Relaxed structures: Se

In pure Se, a fraction x of the Se atoms was replaced by S. Every composition used one cell of 6 atoms, and the atoms and the lattice relaxed.

SeS (C2), relaxed in PBE+D3(BJ) (VASP) (doubtful):
{"group": "C2", "cell": {"a": 11.971, "b": 4.159, "c": 7.207, "beta": 126.99}, "sites": [["S", "2a", 0, 0.3765, 0], ["S", "4c", 0.1664, 0.5629, 0.7719], ["Se", "2b", 0, 0.9022, 0.5], ["Se", "4c", 0.1664, 0.0478, 0.2835]]}

SeS5 (P1), relaxed in PBE+D3(BJ) (VASP):
6
Lattice="4.3079 0.0611 -0.0002 -2.0956 3.6593 4.5294 -2.2019 -3.7017 4.5218" pbc="T T T"
S 0.887 -0.054 1.434
Se -0.472 0.839 2.999
S 1.806 2.957 4.513
S -0.416 -0.74 4.6
S 0.844 0.034 6.052
S -0.411 0.732 7.558
